Tetragonal MgPb2ZnSe4 from first principles

This crystal was built from MgCd2ZnSe4 (P-42m; itself made from Cd3ZnSe4 by substitution) by replacing Cd by Pb.

r2SCAN: meta-GGA DFT (our DFT code), gave the structure
HSE06: hybrid DFT (our DFT code), relaxed for itself
PBEsol: plane-wave DFT (our DFT code), relaxed for itself
PET-OMat-S: machine-learned potential, relaxed for itself

Computing times, on virtual CPUs of a shared AMD EPYC server
Method | k-points | One run
r2SCAN (our DFT code) | 6×6×6 | 96 s on 1 CPU
PBEsol (our DFT code) | 6×6×6 | 55 s on 1 CPU
GLLB-SC (GPAW) | 6×6×6 | not given
HSE06 (our DFT code) | 3×3×3 | 44 s on 2 CPUs
HSEsol (VASP) | 3×3×3 | not given
PET-OMat-S | n/a | under 1 s on 1 CPU
One run is the wall time to compute the 8-atom cell from scratch, at fixed geometry with those k-points, plus any analysis of its bands, orbitals and charges, which differs between methods. Semilocal runs correct the energies, forces and stresses of HSE06 (our DFT code) and HSEsol (VASP) for a coarse k-mesh, and a single run's time leaves them out.

A machine-learned potential finds that this structure, once disturbed, distorts and gains at least 59 meV per atom. Spin-orbit coupling is left out of the properties listed below, though the crystal holds Pb. The HSE06 k-mesh is coarse, which can put its gap about 0.05 eV off.

data_MgPb2ZnSe4
_symmetry_space_group_name_H-M 'P-42m'
_symmetry_Int_Tables_number 111
_cell_length_a 6.138
_cell_length_b 6.138
_cell_length_c 6.657
_cell_angle_alpha 90
_cell_angle_beta 90
_cell_angle_gamma 90
loop_
_atom_site_label
_atom_site_fract_x
_atom_site_fract_y
_atom_site_fract_z
Mg1 0.5 0.5 0
Zn1 0 0 0
Se1 0.2424 0.2424 0.2008
Pb1 0 0.5 0.5

Mg has 4 Se at 2.61 Å; Zn has 4 Se at 2.49 Å; Pb has 4 Se at 2.95 Å.

Property | r2SCAN | HSE06 | PBEsol | PET-OMat-S
Band gap (eV) | 0.69 | 1.04 | 0.32 | n/a
Formation energy (eV/atom) | −0.725 | −0.693 | −0.541 | −0.621
Volume per atom (Å³) | 31.35 | 31.68 | 30.79 | 32.34
Harmonic-mean electron mass (m_e) | 0.298 | 0.300 | 0.282 | n/a
Harmonic-mean hole mass (m_e) | 0.50 | 0.47 | 0.47 | n/a
Highest TO phonon at Γ (cm⁻¹) | 248 | n/a | 248 | 236

In r2SCAN the gap is indirect; the valence edge is mainly Se p; the conduction edge is mainly Pb p and Zn s.

At 0 K, r2SCAN finds no imaginary vibration at the zone centre, though PBEsol finds it unstable against strain.